Relaxed structures: Ti6RuCu5

One point defect at a time was put into Ti6RuCu5: Ti vacancy (site 6 of 6); Cu vacancy (site 3 of 5); Ti-on-Ru antisite. The perfect cell has 48 atoms. Its lattice was held, and the atoms relaxed.

Ti6RuCu5 (P4mm), relaxed in r2SCAN:
{"group": "P4mm", "cell": {"a": 3.117, "c": 17.548}, "sites": [["Cu", "1a", 0, 0, 0.6315], ["Cu", "1a", 0, 0, 0.9637], ["Cu", "1b", 0.5, 0.5, 0.0368], ["Cu", "1b", 0.5, 0.5, 0.3735], ["Cu", "1b", 0.5, 0.5, 0.7039], ["Ru", "1a", 0, 0, 0.2885], ["Ti", "1a", 0, 0, 0.1171], ["Ti", "1a", 0, 0, 0.453], ["Ti", "1a", 0, 0, 0.7854], ["Ti", "1b", 0.5, 0.5, 0.2142], ["Ti", "1b", 0.5, 0.5, 0.55], ["Ti", "1b", 0.5, 0.5, 0.8824]]}

Ti6RuCu5 (P4mm), relaxed in PBEsol:
{"group": "P4mm", "cell": {"a": 3.095, "c": 17.429}, "sites": [["Cu", "1a", 0, 0, 0.0373], ["Cu", "1a", 0, 0, 0.3736], ["Cu", "1a", 0, 0, 0.704], ["Cu", "1b", 0.5, 0.5, 0.6311], ["Cu", "1b", 0.5, 0.5, 0.9638], ["Ru", "1b", 0.5, 0.5, 0.2884], ["Ti", "1a", 0, 0, 0.2136], ["Ti", "1a", 0, 0, 0.5493], ["Ti", "1a", 0, 0, 0.8824], ["Ti", "1b", 0.5, 0.5, 0.118], ["Ti", "1b", 0.5, 0.5, 0.4529], ["Ti", "1b", 0.5, 0.5, 0.7857]]}

A neutral Ti vacancy (site 6 of 6) in Ti6RuCu5 (P4mm), 48-atom cell, relaxed in r2SCAN:
{"group": "I4mm", "cell": {"a": 6.234, "c": 35.095}, "sites": [["Cu", "2a", 0, 0, 0.2663], ["Cu", "2a", 0, 0, 0.4338], ["Cu", "2a", 0, 0, 0.7712], ["Cu", "2a", 0, 0, 0.9349], ["Cu", "4b", 0, 0.5, 0.2671], ["Cu", "4b", 0, 0.5, 0.4343], ["Cu", "8c", 0.2212, 0.2212, 0.7291], ["Cu", "8c", 0.2424, 0.2424, 0.0635], ["Cu", "8c", 0.2491, 0.2491, 0.8979], ["Ru", "2a", 0, 0, 0.1081], ["Ru", "2a", 0, 0, 0.6022], ["Ru", "4b", 0, 0.5, 0.1075], ["Ti", "2a", 0, 0, 0.0222], ["Ti", "2a", 0, 0, 0.1938], ["Ti", "2a", 0, 0, 0.3574], ["Ti", "2a", 0, 0, 0.5268], ["Ti", "2a", 0, 0, 0.857], ["Ti", "4b", 0, 0.5, 0.0238], ["Ti", "4b", 0, 0.5, 0.1934], ["Ti", "4b", 0, 0.5, 0.357], ["Ti", "8c", 0.2458, 0.2458, 0.1431], ["Ti", "8c", 0.2473, 0.2473, 0.4753], ["Ti", "8c", 0.249, 0.249, 0.3083]]}

A neutral Ti vacancy (site 6 of 6) in Ti6RuCu5 (P4mm), 48-atom cell, relaxed in PBEsol:
{"group": "I4mm", "cell": {"a": 6.189, "c": 34.857}, "sites": [["Cu", "2a", 0, 0, 0.2661], ["Cu", "2a", 0, 0, 0.4339], ["Cu", "2a", 0, 0, 0.7712], ["Cu", "2a", 0, 0, 0.9351], ["Cu", "4b", 0, 0.5, 0.267], ["Cu", "4b", 0, 0.5, 0.4345], ["Cu", "8c", 0.2223, 0.2223, 0.7289], ["Cu", "8c", 0.242, 0.242, 0.0636], ["Cu", "8c", 0.2489, 0.2489, 0.8979], ["Ru", "2a", 0, 0, 0.1083], ["Ru", "2a", 0, 0, 0.6023], ["Ru", "4b", 0, 0.5, 0.1076], ["Ti", "2a", 0, 0, 0.0221], ["Ti", "2a", 0, 0, 0.1932], ["Ti", "2a", 0, 0, 0.3573], ["Ti", "2a", 0, 0, 0.5268], ["Ti", "2a", 0, 0, 0.8568], ["Ti", "4b", 0, 0.5, 0.0239], ["Ti", "4b", 0, 0.5, 0.1926], ["Ti", "4b", 0, 0.5, 0.3569], ["Ti", "8c", 0.2472, 0.2472, 0.1436], ["Ti", "8c", 0.2472, 0.2472, 0.4756], ["Ti", "8c", 0.2485, 0.2485, 0.3083]]}

A neutral Cu vacancy (site 3 of 5) in Ti6RuCu5 (P4mm), 48-atom cell, relaxed in r2SCAN:
{"group": "I4mm", "cell": {"a": 6.234, "c": 35.095}, "sites": [["Cu", "2a", 0, 0, 0.1482], ["Cu", "2a", 0, 0, 0.4812], ["Cu", "2a", 0, 0, 0.6485], ["Cu", "2a", 0, 0, 0.813], ["Cu", "2a", 0, 0, 0.9813], ["Cu", "4b", 0, 0.5, 0.1487], ["Cu", "4b", 0, 0.5, 0.3134], ["Cu", "4b", 0, 0.5, 0.4812], ["Cu", "8c", 0.2471, 0.2471, 0.6849], ["Cu", "8c", 0.25, 0.25, 0.0178], ["Ru", "8c", 0.243, 0.243, 0.3545], ["Ti", "2a", 0, 0, 0.0588], ["Ti", "2a", 0, 0, 0.2235], ["Ti", "2a", 0, 0, 0.3927], ["Ti", "2a", 0, 0, 0.5586], ["Ti", "2a", 0, 0, 0.7273], ["Ti", "2a", 0, 0, 0.8903], ["Ti", "4b", 0, 0.5, 0.0588], ["Ti", "4b", 0, 0.5, 0.2262], ["Ti", "4b", 0, 0.5, 0.3922], ["Ti", "8c", 0.2435, 0.2435, 0.2751], ["Ti", "8c", 0.2497, 0.2497, 0.6075], ["Ti", "8c", 0.2497, 0.2497, 0.9409]]}

A neutral Cu vacancy (site 3 of 5) in Ti6RuCu5 (P4mm), 48-atom cell, relaxed in PBEsol:
{"group": "I4mm", "cell": {"a": 6.189, "c": 34.857}, "sites": [["Cu", "2a", 0, 0, 0.1482], ["Cu", "2a", 0, 0, 0.4809], ["Cu", "2a", 0, 0, 0.6484], ["Cu", "2a", 0, 0, 0.8131], ["Cu", "2a", 0, 0, 0.9809], ["Cu", "4b", 0, 0.5, 0.1486], ["Cu", "4b", 0, 0.5, 0.3134], ["Cu", "4b", 0, 0.5, 0.4809], ["Cu", "8c", 0.247, 0.247, 0.6851], ["Cu", "8c", 0.25, 0.25, 0.0178], ["Ru", "8c", 0.2432, 0.2432, 0.3545], ["Ti", "2a", 0, 0, 0.0588], ["Ti", "2a", 0, 0, 0.2238], ["Ti", "2a", 0, 0, 0.393], ["Ti", "2a", 0, 0, 0.5587], ["Ti", "2a", 0, 0, 0.7278], ["Ti", "2a", 0, 0, 0.8907], ["Ti", "4b", 0, 0.5, 0.0588], ["Ti", "4b", 0, 0.5, 0.2266], ["Ti", "4b", 0, 0.5, 0.3924], ["Ti", "8c", 0.2424, 0.2424, 0.2752], ["Ti", "8c", 0.2496, 0.2496, 0.9404], ["Ti", "8c", 0.2497, 0.2497, 0.6074]]}

A neutral Ti-on-Ru antisite in Ti6RuCu5 (P4mm), 48-atom cell, relaxed in r2SCAN:
{"group": "I4mm", "cell": {"a": 6.234, "c": 35.095}, "sites": [["Cu", "2a", 0, 0, 0.2691], ["Cu", "2a", 0, 0, 0.4339], ["Cu", "2a", 0, 0, 0.7689], ["Cu", "2a", 0, 0, 0.9339], ["Cu", "4b", 0, 0.5, 0.2688], ["Cu", "4b", 0, 0.5, 0.4339], ["Cu", "8c", 0.2474, 0.2474, 0.0627], ["Cu", "8c", 0.2487, 0.2487, 0.7325], ["Cu", "8c", 0.25, 0.25, 0.3977], ["Ru", "2a", 0, 0, 0.1054], ["Ru", "4b", 0, 0.5, 0.106], ["Ti", "2a", 0, 0, 0.0218], ["Ti", "2a", 0, 0, 0.1933], ["Ti", "2a", 0, 0, 0.3573], ["Ti", "2a", 0, 0, 0.5211], ["Ti", "2a", 0, 0, 0.6005], ["Ti", "2a", 0, 0, 0.6914], ["Ti", "2a", 0, 0, 0.8574], ["Ti", "4b", 0, 0.5, 0.0235], ["Ti", "4b", 0, 0.5, 0.1925], ["Ti", "4b", 0, 0.5, 0.3574], ["Ti", "8c", 0.2436, 0.2436, 0.1442], ["Ti", "8c", 0.2497, 0.2497, 0.9742], ["Ti", "8c", 0.2498, 0.2498, 0.8092]]}

A neutral Ti-on-Ru antisite in Ti6RuCu5 (P4mm), 48-atom cell, relaxed in PBEsol:
{"group": "I4mm", "cell": {"a": 6.189, "c": 34.857}, "sites": [["Cu", "2a", 0, 0, 0.2689], ["Cu", "2a", 0, 0, 0.4342], ["Cu", "2a", 0, 0, 0.7687], ["Cu", "2a", 0, 0, 0.9341], ["Cu", "4b", 0, 0.5, 0.2687], ["Cu", "4b", 0, 0.5, 0.4341], ["Cu", "8c", 0.2485, 0.2485, 0.0627], ["Cu", "8c", 0.249, 0.249, 0.7321], ["Cu", "8c", 0.2499, 0.2499, 0.3977], ["Ru", "2a", 0, 0, 0.1051], ["Ru", "4b", 0, 0.5, 0.106], ["Ti", "2a", 0, 0, 0.0222], ["Ti", "2a", 0, 0, 0.1925], ["Ti", "2a", 0, 0, 0.3572], ["Ti", "2a", 0, 0, 0.5213], ["Ti", "2a", 0, 0, 0.6014], ["Ti", "2a", 0, 0, 0.691], ["Ti", "2a", 0, 0, 0.8573], ["Ti", "4b", 0, 0.5, 0.0236], ["Ti", "4b", 0, 0.5, 0.1919], ["Ti", "4b", 0, 0.5, 0.3572], ["Ti", "8c", 0.2446, 0.2446, 0.1443], ["Ti", "8c", 0.2495, 0.2495, 0.9746], ["Ti", "8c", 0.2498, 0.2498, 0.8092]]}
